Relaxed structures: CS14

Hydrostatic pressure was applied to CS14. The atoms and the lattice relaxed at each pressure.

CS14 (R-3m), relaxed in PBEsol+D3 (GPAW):
{"group": "R-3m", "cell": {"a": 10.464, "c": 11.184}, "sites": [["C", "3b", 0, 0, 0.5], ["S", "6c", 0, 0, 0.3605], ["S", "18f", 0, 0.3152, 0], ["S", "18h", 0.0693, 0.5346, 0.7698]]}

CS14 (R-3m), relaxed in r2SCAN+D3(BJ)-ATM (our DFT code):
{"group": "R-3m", "cell": {"a": 10.764, "c": 11.582}, "sites": [["C", "3b", 0, 0, 0.5], ["S", "6c", 0, 0, 0.366], ["S", "18f", 0, 0.3073, 0], ["S", "18h", 0.0745, 0.5373, 0.765]]}

CS14 (R-3m), relaxed in LDA (SIESTA):
{"group": "R-3m", "cell": {"a": 10.107, "c": 10.802}, "sites": [["C", "3b", 0, 0, 0.5], ["S", "6c", 0, 0, 0.3544], ["S", "18f", 0, 0.3237, 0], ["S", "18h", 0.0658, 0.5329, 0.7765]]}

CS14 (R-3m), at 0.5 GPa, relaxed in rVV10 (our DFT code):
{"group": "R-3m", "cell": {"a": 10.623, "c": 11.314}, "sites": [["C", "3b", 0, 0, 0.5], ["S", "6c", 0, 0, 0.3617], ["S", "18f", 0, 0.3133, 0], ["S", "18h", 0.0716, 0.5358, 0.77]]}

CS14 (R-3m), at 0.5 GPa, relaxed in PBEsol+D3 (GPAW):
{"group": "R-3m", "cell": {"a": 10.346, "c": 11.05}, "sites": [["C", "3b", 0, 0, 0.5], ["S", "6c", 0, 0, 0.3589], ["S", "18f", 0, 0.3171, 0], ["S", "18h", 0.0688, 0.5344, 0.7717]]}

CS14 (R-3m), at 0.5 GPa, relaxed in r2SCAN+D3(BJ)-ATM (our DFT code):
{"group": "R-3m", "cell": {"a": 10.619, "c": 11.412}, "sites": [["C", "3b", 0, 0, 0.5], ["S", "6c", 0, 0, 0.364], ["S", "18f", 0, 0.31, 0], ["S", "18h", 0.0732, 0.5366, 0.7669]]}

CS14 (R-3m), at 0.5 GPa, relaxed in LDA (SIESTA):
{"group": "R-3m", "cell": {"a": 10.041, "c": 10.739}, "sites": [["C", "3b", 0, 0, 0.5], ["S", "6c", 0, 0, 0.3536], ["S", "18f", 0, 0.3245, 0], ["S", "18h", 0.0661, 0.5331, 0.7777]]}

CS14 (R-3m), at 1 GPa, relaxed in rVV10 (our DFT code):
{"group": "R-3m", "cell": {"a": 10.524, "c": 11.219}, "sites": [["C", "3b", 0, 0, 0.5], ["S", "6c", 0, 0, 0.3605], ["S", "18f", 0, 0.3148, 0], ["S", "18h", 0.0714, 0.5357, 0.7713]]}

CS14 (R-3m), at 1 GPa, relaxed in PBEsol+D3 (GPAW):
{"group": "R-3m", "cell": {"a": 10.247, "c": 10.95}, "sites": [["C", "3b", 0, 0, 0.5], ["S", "6c", 0, 0, 0.3576], ["S", "18f", 0, 0.3186, 0], ["S", "18h", 0.0686, 0.5343, 0.7732]]}

CS14 (R-3m), at 1 GPa, relaxed in r2SCAN+D3(BJ)-ATM (our DFT code):
{"group": "R-3m", "cell": {"a": 10.506, "c": 11.29}, "sites": [["C", "3b", 0, 0, 0.5], ["S", "6c", 0, 0, 0.3626], ["S", "18f", 0, 0.312, 0], ["S", "18h", 0.0724, 0.5362, 0.7684]]}

CS14 (R-3m), at 1 GPa, relaxed in LDA (SIESTA):
{"group": "R-3m", "cell": {"a": 9.979, "c": 10.695}, "sites": [["C", "3b", 0, 0, 0.5], ["S", "6c", 0, 0, 0.353], ["S", "18f", 0, 0.3252, 0], ["S", "18h", 0.0663, 0.5332, 0.7785]]}

CS14 (R-3m), at 1.5 GPa, relaxed in rVV10 (our DFT code):
{"group": "R-3m", "cell": {"a": 10.438, "c": 11.142}, "sites": [["C", "3b", 0, 0, 0.5], ["S", "6c", 0, 0, 0.3596], ["S", "18f", 0, 0.316, 0], ["S", "18h", 0.0713, 0.5357, 0.7724]]}

CS14 (R-3m), at 1.5 GPa, relaxed in PBEsol+D3 (GPAW):
{"group": "R-3m", "cell": {"a": 10.159, "c": 10.868}, "sites": [["C", "3b", 0, 0, 0.5], ["S", "6c", 0, 0, 0.3565], ["S", "18f", 0, 0.32, 0], ["S", "18h", 0.0685, 0.5342, 0.7745]]}

CS14 (R-3m), at 1.5 GPa, relaxed in r2SCAN+D3(BJ)-ATM (our DFT code):
{"group": "R-3m", "cell": {"a": 10.412, "c": 11.193}, "sites": [["C", "3b", 0, 0, 0.5], ["S", "6c", 0, 0, 0.3614], ["S", "18f", 0, 0.3136, 0], ["S", "18h", 0.072, 0.536, 0.7696]]}

CS14 (R-3m), at 1.5 GPa, relaxed in LDA (SIESTA):
{"group": "R-3m", "cell": {"a": 9.922, "c": 10.65}, "sites": [["C", "3b", 0, 0, 0.5], ["S", "6c", 0, 0, 0.3524], ["S", "18f", 0, 0.3258, 0], ["S", "18h", 0.0667, 0.5334, 0.7794]]}
